Trigonal PbZrCSe from first principles

This crystal was built from PbSnCSe (R3m; itself made from InAs by substitution) by replacing Sn by Zr.

Method
rev-vdW-DF2: plane-wave DFT (VASP), gave the structure

Computing times, on virtual CPUs of a shared server
Method | k-points | One run
rev-vdW-DF2 (VASP) | 11×11×11 | 3.5 min on 2 CPUs
One run is the wall time to compute the 4-atom cell from scratch, at fixed geometry with those k-points, plus any analysis of its bands, orbitals and charges, which differs between methods.

The cell's proportions changed by 22% as it relaxed. A machine-learned potential finds that this structure, once disturbed, distorts and gains at least 466 meV per atom. The density of states is a broadened average over interpolated bands, and can be 20% or more from the value at the Fermi level itself. The orbitals' densities at the program's own Fermi level add up to more than the rev-vdW-DF2 density of states. Two such values in three are over 10% too low, and some by half. The formation energy's elemental references include diamond-cubic C. The Fermi velocity is from interpolated bands, which at times puts it 10 to 20% too low.

Structure
The crystal is trigonal (R3m). Its primitive cell in extended XYZ format, in Å:
4
Lattice="1.866 3.232 0 -1.866 3.232 0 0 -2.1546 7.7245" pbc="T T T"
C 0 2.155 3.628
Se 0 0 0.484
Zr 0 0 3.104
Pb 0 2.155 6.301

Properties
Formation energy (eV/atom): rev-vdW-DF2 gives −0.011
Volume per atom (Å³): rev-vdW-DF2 gives 23.29
Density of states at E_F (states/eV per atom): rev-vdW-DF2 gives 0.27
Mean Fermi velocity (10⁵ m/s): rev-vdW-DF2 gives 2.5

It has no band gap in rev-vdW-DF2.